Computed properties of Na2Mg2SbAs (P4/nmm)

This crystal was modelled from NaMgSb (P4/nmm) by making a 2 + 2 superlattice of Sb and As (001) planes.

Method
r2SCAN: meta-GGA DFT (VASP), gave the structure
G0W0@HSE06: many-body GW (VASP), at the r2SCAN geometry

Computing times, on virtual CPUs of a shared Intel Xeon server
Method | k-points | One run
r2SCAN (VASP) | 5×5×2 | 2.6 min on 1 CPU
r2SCAN+rVV10 (VASP) | 5×5×2 | 6.2 min on 1 CPU
CAM-B3LYP (VASP) | 4×4×1 | 2.5 min on 8 CPUs
HSE06 (VASP) | 4×4×1 | 3.5 min on 4 CPUs
G0W0@HSE06 (VASP) | 3×3×1 | 16 min on 16 CPUs
evGW0@r2SCAN (VASP) | 3×3×1 | 12 min on 16 CPUs
One run is the wall time to compute the 12-atom cell from scratch, at fixed geometry with those k-points, plus any analysis of its bands, orbitals and charges, which differs between methods. Semilocal runs correct the energies, forces and stresses of CAM-B3LYP (VASP) and HSE06 (VASP) for a coarse k-mesh, and a single run's time leaves them out.

The G0W0@HSE06 gap is rough, as its basis and k-mesh aren't fully converged. Spin-orbit coupling is left out of the properties listed below, though the crystal holds Sb. For the thermal conductivity, force constants were fitted to randomly displaced supercells, with k-meshes of their own, for the phonons' Boltzmann equation with three-phonon, four-phonon and isotope scattering. The crystal is perfect, ordered and at its 0 K volume, and conduction and scattering by electrons are left out. With r2SCAN or PBEsol, half of about 90 measured crystals came within a fifth and nine in ten within a factor of 2, not counting the softest and most anharmonic, for which no value is given. Heat that tunnels between modes is added, by Wigner's formula. Where no program gave Born charges under r2SCAN, PBEsol's were used, which in eleven tests changed a value by up to 4%. Where vibrations are sensitive to thermal motion, as here, PBEsol has typically come out a sixth too low. A random alloy can conduct several times less than an ordered one, and tens of times less if its masses differ widely. A learned potential lacks long-range dipole forces, and is typically 10 to 25% from DFT.

Properties
Property | r2SCAN | G0W0@HSE06
Band gap (eV) | 1.48 | 2.01
Formation energy (eV/atom) | −0.714 | n/a
Volume per atom (Å³) | 25.09 | n/a
Mean lattice thermal conductivity at 300 K (W/(m K)) | 1.79 | n/a

In r2SCAN the gap is nearly direct in this ordered cell; the valence edge is mainly Sb p; the conduction edge is mainly As s, Na s and Sb s. The self-consistent evGW0@r2SCAN in the program VASP gives a band gap of 2.08 eV. CAM-B3LYP typically makes a semiconductor's gap 2.5 eV too wide. The hybrid CAM-B3LYP in the program VASP disagrees on the band gap, giving 4.16 eV. All-electron LDA in the program FLEUR disagrees on the band gap, giving 0.70 eV.

Stability
At 0 K, PBEsol in the program VASP finds no imaginary vibration at the zone centre, though BEEF-vdW in the program VASP finds it unstable, with imaginary vibration at the zone centre (down to 122i cm⁻¹).

Structure
Tetragonal, P4/nmm (No. 129, origin choice 1), with a = 4.528 Å, c = 14.688 Å
Na 2c (1/2, 0, 0.1935), 2c (0, 1/2, 0.3315)
Mg 2a (0, 0, 0), 2b (0, 0, 1/2)
As 2c (1/2, 0, 0.3997)
Sb 2c (0, 1/2, 0.1195)